Crystal record: Sr5AgO6 (C2/m)

The starting structure is a calculated one from the Alexandria database (agm003675330).

Method
We optimised the atoms and lattice with plane-wave r2SCAN in our DFT code, keeping the symmetry. We then ran the hybrid HSE06 (our DFT code) on the result. For comparison we relaxed it with PBEsol (our DFT code) and the machine-learned potential MACE-MPA-0.

Computing times, on virtual CPUs of a shared AMD EPYC server
Method | k-points | One run
r2SCAN (our DFT code) | 7×7×6 | 2.2 min on 1 CPU
r2SCAN (VASP) | 7×7×6 | not given
PBEsol (our DFT code) | 7×7×6 | 80 s on 1 CPU
r2SCAN+D4 (our DFT code) | 7×7×6 | 76 s on 1 CPU
HSE06 (our DFT code) | 7×7×6 | 74 s on 8 CPUs
HSEsol (our DFT code) | 7×7×6 | 76 s on 8 CPUs
MACE-MPA-0 | n/a | under 1 s on 1 CPU
One run is the wall time to compute the 12-atom cell from scratch, at fixed geometry with those k-points, plus any analysis of its bands, orbitals and charges, which differs between methods.

HSE06 tends to make a metal's bands too wide and its moments too large, so a GGA is often nearer to measurement. The density of states is a broadened average over interpolated bands, and can be 20% or more from the value at the Fermi level itself.

Structure
The crystal is monoclinic (C2/m). Its primitive cell in fractional coordinates:
a, b, c = 6.19, 6.19, 6.344 Å; α, β, γ = 101.13°, 101.13°, 118.29°
O 0.2631 0.2631 0.7298
O 0.7369 0.7369 0.2702
O 0.0755 0.4013 0.2419
O 0.9245 0.5987 0.7581
O 0.5987 0.9245 0.7581
O 0.4013 0.0755 0.2419
Sr 0.5 0.5 0.5
Sr 0.6641 0.3359 0
Sr 0.3359 0.6641 0
Sr 0.8385 0.1615 0.5
Sr 0.1615 0.8385 0.5
Ag 0 0 0

Properties
Formation energy (eV/atom): r2SCAN gives −2.453, PBEsol gives −2.307, MACE-MPA-0 gives −2.402
Volume per atom (Å³): r2SCAN gives 16.53, PBEsol gives 16.14, MACE-MPA-0 gives 16.91
Density of states within 0.4 eV of E_F (states/eV per atom): r2SCAN gives 0.35, HSE06 gives 0.25, PBEsol gives 0.36
Highest phonon at Γ (cm⁻¹): PBEsol gives 435, MACE-MPA-0 gives 402

It has no band gap in r2SCAN, and the states at the Fermi level are mainly O p and Ag d. It has none in HSE06 or HSEsol either.

Stability
At 0 K, PBEsol finds it unstable, with imaginary vibration at the zone centre (down to 33i cm⁻¹).